Relaxed structures: ZrIr2SiGe

A uniaxial stress strained ZrIr2SiGe along [001]. Positive strain is tensile. The atoms and the rest of the lattice relaxed, so that the only stress is the imposed one.

ZrIr2SiGe (I4mm), relaxed in SOGGA11 (VASP):
{"group": "I4mm", "cell": {"a": 4.04, "c": 30.214}, "sites": [["Ge", "2a", 0, 0, 0.1256], ["Ge", "2a", 0, 0, 0.2052], ["Ge", "2a", 0, 0, 0.7985], ["Ir", "4b", 0, 0.5, 0.078], ["Ir", "4b", 0, 0.5, 0.2515], ["Ir", "4b", 0, 0.5, 0.4179], ["Si", "2a", 0, 0, 0.4603], ["Si", "2a", 0, 0, 0.537], ["Si", "2a", 0, 0, 0.8763], ["Zr", "2a", 0, 0, 0.0002], ["Zr", "2a", 0, 0, 0.3334], ["Zr", "2a", 0, 0, 0.6687]]}

ZrIr2SiGe (I4mm), -1.5% uniaxial strain along [001], relaxed in r2SCAN (VASP):
{"group": "I4mm", "cell": {"a": 4.022, "c": 29.625}, "sites": [["Ge", "2a", 0, 0, 0.1263], ["Ge", "2a", 0, 0, 0.2052], ["Ge", "2a", 0, 0, 0.7979], ["Ir", "4b", 0, 0.5, 0.0792], ["Ir", "4b", 0, 0.5, 0.2512], ["Ir", "4b", 0, 0.5, 0.4175], ["Si", "2a", 0, 0, 0.4606], ["Si", "2a", 0, 0, 0.5374], ["Si", "2a", 0, 0, 0.8755], ["Zr", "2a", 0, 0, 0.334], ["Zr", "2a", 0, 0, 0.6674], ["Zr", "2a", 0, 0, 0.9998]]}

ZrIr2SiGe (I4mm), -1.5% uniaxial strain along [001], relaxed in PBEsol (VASP):
{"group": "I4mm", "cell": {"a": 3.998, "c": 29.603}, "sites": [["Ge", "2a", 0, 0, 0.1265], ["Ge", "2a", 0, 0, 0.205], ["Ge", "2a", 0, 0, 0.798], ["Ir", "4b", 0, 0.5, 0.0794], ["Ir", "4b", 0, 0.5, 0.2511], ["Ir", "4b", 0, 0.5, 0.4175], ["Si", "2a", 0, 0, 0.4608], ["Si", "2a", 0, 0, 0.5373], ["Si", "2a", 0, 0, 0.8753], ["Zr", "2a", 0, 0, 0.3341], ["Zr", "2a", 0, 0, 0.6672], ["Zr", "2a", 0, 0, 0.9997]]}

ZrIr2SiGe (I4mm), -1.5% uniaxial strain along [001], relaxed in SOGGA11 (VASP):
{"group": "I4mm", "cell": {"a": 4.058, "c": 29.761}, "sites": [["Ge", "2a", 0, 0, 0.1256], ["Ge", "2a", 0, 0, 0.2054], ["Ge", "2a", 0, 0, 0.7982], ["Ir", "4b", 0, 0.5, 0.0783], ["Ir", "4b", 0, 0.5, 0.2515], ["Ir", "4b", 0, 0.5, 0.4178], ["Si", "2a", 0, 0, 0.4603], ["Si", "2a", 0, 0, 0.5373], ["Si", "2a", 0, 0, 0.8763], ["Zr", "2a", 0, 0, 0.0002], ["Zr", "2a", 0, 0, 0.3334], ["Zr", "2a", 0, 0, 0.6682]]}

ZrIr2SiGe (I4mm), -3% uniaxial strain along [001], relaxed in r2SCAN (VASP):
{"group": "I4mm", "cell": {"a": 4.041, "c": 29.174}, "sites": [["Ge", "2a", 0, 0, 0.1262], ["Ge", "2a", 0, 0, 0.2053], ["Ge", "2a", 0, 0, 0.7977], ["Ir", "4b", 0, 0.5, 0.0794], ["Ir", "4b", 0, 0.5, 0.2511], ["Ir", "4b", 0, 0.5, 0.4175], ["Si", "2a", 0, 0, 0.4605], ["Si", "2a", 0, 0, 0.5377], ["Si", "2a", 0, 0, 0.8756], ["Zr", "2a", 0, 0, 0.3339], ["Zr", "2a", 0, 0, 0.6672], ["Zr", "2a", 0, 0, 0.9998]]}

ZrIr2SiGe (I4mm), -3% uniaxial strain along [001], relaxed in PBEsol (VASP):
{"group": "I4mm", "cell": {"a": 4.017, "c": 29.152}, "sites": [["Ge", "2a", 0, 0, 0.1264], ["Ge", "2a", 0, 0, 0.2052], ["Ge", "2a", 0, 0, 0.7978], ["Ir", "4b", 0, 0.5, 0.0795], ["Ir", "4b", 0, 0.5, 0.2511], ["Ir", "4b", 0, 0.5, 0.4175], ["Si", "2a", 0, 0, 0.4606], ["Si", "2a", 0, 0, 0.5376], ["Si", "2a", 0, 0, 0.8755], ["Zr", "2a", 0, 0, 0.334], ["Zr", "2a", 0, 0, 0.6671], ["Zr", "2a", 0, 0, 0.9997]]}

ZrIr2SiGe (I4mm), -3% uniaxial strain along [001], relaxed in SOGGA11 (VASP):
{"group": "I4mm", "cell": {"a": 4.077, "c": 29.307}, "sites": [["Ge", "2a", 0, 0, 0.1256], ["Ge", "2a", 0, 0, 0.2056], ["Ge", "2a", 0, 0, 0.7979], ["Ir", "4b", 0, 0.5, 0.0785], ["Ir", "4b", 0, 0.5, 0.2514], ["Ir", "4b", 0, 0.5, 0.4177], ["Si", "2a", 0, 0, 0.4602], ["Si", "2a", 0, 0, 0.5375], ["Si", "2a", 0, 0, 0.8764], ["Zr", "2a", 0, 0, 0.0001], ["Zr", "2a", 0, 0, 0.3335], ["Zr", "2a", 0, 0, 0.6679]]}

ZrIr2SiGe (I4mm), -4.5% uniaxial strain along [001], relaxed in r2SCAN (VASP):
{"group": "I4mm", "cell": {"a": 4.06, "c": 28.723}, "sites": [["Ge", "2a", 0, 0, 0.1261], ["Ge", "2a", 0, 0, 0.2056], ["Ge", "2a", 0, 0, 0.7974], ["Ir", "4b", 0, 0.5, 0.0796], ["Ir", "4b", 0, 0.5, 0.251], ["Ir", "4b", 0, 0.5, 0.4175], ["Si", "2a", 0, 0, 0.4604], ["Si", "2a", 0, 0, 0.5379], ["Si", "2a", 0, 0, 0.8758], ["Zr", "2a", 0, 0, 0.3338], ["Zr", "2a", 0, 0, 0.667], ["Zr", "2a", 0, 0, 0.9998]]}

ZrIr2SiGe (I4mm), -4.5% uniaxial strain along [001], relaxed in PBEsol (VASP):
{"group": "I4mm", "cell": {"a": 4.038, "c": 28.701}, "sites": [["Ge", "2a", 0, 0, 0.1263], ["Ge", "2a", 0, 0, 0.2054], ["Ge", "2a", 0, 0, 0.7975], ["Ir", "4b", 0, 0.5, 0.0797], ["Ir", "4b", 0, 0.5, 0.251], ["Ir", "4b", 0, 0.5, 0.4174], ["Si", "2a", 0, 0, 0.4605], ["Si", "2a", 0, 0, 0.5379], ["Si", "2a", 0, 0, 0.8756], ["Zr", "2a", 0, 0, 0.3339], ["Zr", "2a", 0, 0, 0.6669], ["Zr", "2a", 0, 0, 0.9997]]}

ZrIr2SiGe (I4mm), -4.5% uniaxial strain along [001], relaxed in SOGGA11 (VASP):
{"group": "I4mm", "cell": {"a": 4.096, "c": 28.854}, "sites": [["Ge", "2a", 0, 0, 0.1256], ["Ge", "2a", 0, 0, 0.2057], ["Ge", "2a", 0, 0, 0.7977], ["Ir", "4b", 0, 0.5, 0.0788], ["Ir", "4b", 0, 0.5, 0.2513], ["Ir", "4b", 0, 0.5, 0.4177], ["Si", "2a", 0, 0, 0.4601], ["Si", "2a", 0, 0, 0.5378], ["Si", "2a", 0, 0, 0.8765], ["Zr", "2a", 0, 0, 0.0001], ["Zr", "2a", 0, 0, 0.3335], ["Zr", "2a", 0, 0, 0.6676]]}

ZrIr2SiGe (I4mm), -4.5% uniaxial strain along [001], other dimensions held, relaxed in r2SCAN (VASP):
{"group": "I4mm", "cell": {"a": 4.004, "c": 28.723}, "sites": [["Ge", "2a", 0, 0, 0.1265], ["Ge", "2a", 0, 0, 0.2052], ["Ge", "2a", 0, 0, 0.7978], ["Ir", "4b", 0, 0.5, 0.0796], ["Ir", "4b", 0, 0.5, 0.251], ["Ir", "4b", 0, 0.5, 0.4175], ["Si", "2a", 0, 0, 0.4607], ["Si", "2a", 0, 0, 0.5376], ["Si", "2a", 0, 0, 0.8754], ["Zr", "2a", 0, 0, 0.3339], ["Zr", "2a", 0, 0, 0.667], ["Zr", "2a", 0, 0, 0.9997]]}

ZrIr2SiGe (I4mm), -4.5% uniaxial strain along [001], other dimensions held, relaxed in PBEsol (VASP):
{"group": "I4mm", "cell": {"a": 3.98, "c": 28.701}, "sites": [["Ge", "2a", 0, 0, 0.1266], ["Ge", "2a", 0, 0, 0.205], ["Ge", "2a", 0, 0, 0.798], ["Ir", "4b", 0, 0.5, 0.0797], ["Ir", "4b", 0, 0.5, 0.251], ["Ir", "4b", 0, 0.5, 0.4174], ["Si", "2a", 0, 0, 0.4608], ["Si", "2a", 0, 0, 0.5375], ["Si", "2a", 0, 0, 0.8753], ["Zr", "2a", 0, 0, 0.334], ["Zr", "2a", 0, 0, 0.6669], ["Zr", "2a", 0, 0, 0.9997]]}

ZrIr2SiGe (I4mm), -4.5% uniaxial strain along [001], other dimensions held, relaxed in SOGGA11 (VASP):
{"group": "I4mm", "cell": {"a": 4.04, "c": 28.854}, "sites": [["Ge", "2a", 0, 0, 0.1259], ["Ge", "2a", 0, 0, 0.2053], ["Ge", "2a", 0, 0, 0.7981], ["Ir", "4b", 0, 0.5, 0.0788], ["Ir", "4b", 0, 0.5, 0.2513], ["Ir", "4b", 0, 0.5, 0.4177], ["Si", "2a", 0, 0, 0.4604], ["Si", "2a", 0, 0, 0.5375], ["Si", "2a", 0, 0, 0.8761], ["Zr", "2a", 0, 0, 0.3337], ["Zr", "2a", 0, 0, 0.6674], ["Zr", "2a", 0, 0, 0.9999]]}
